Relaxed structures: Ge2SbAsTe5

In Ge2SbAsTe5, every Sb atom was replaced by Nb, Ta or Bi. Each began in the structure of Ge2SbAsTe5, and the atoms and the lattice relaxed within its symmetry.

Ge2BiAsTe5 (P3m1), held on the lattice of Ge2SbAsTe5, relaxed in rev-vdW-DF2 (VASP):
{"group": "P3m1", "cell": {"a": 4.212, "c": 16.894}, "sites": [["As", "1a", 0, 0, 0.8172], ["Bi", "1a", 0, 0, 0.1762], ["Ge", "1b", "1/3", "2/3", 0.6099], ["Ge", "1c", "2/3", "1/3", 0.4047], ["Te", "1a", 0, 0, 0.5057], ["Te", "1b", "1/3", "2/3", 0.303], ["Te", "1b", "1/3", "2/3", 0.9072], ["Te", "1c", "2/3", "1/3", 0.0669], ["Te", "1c", "2/3", "1/3", 0.7091]]}
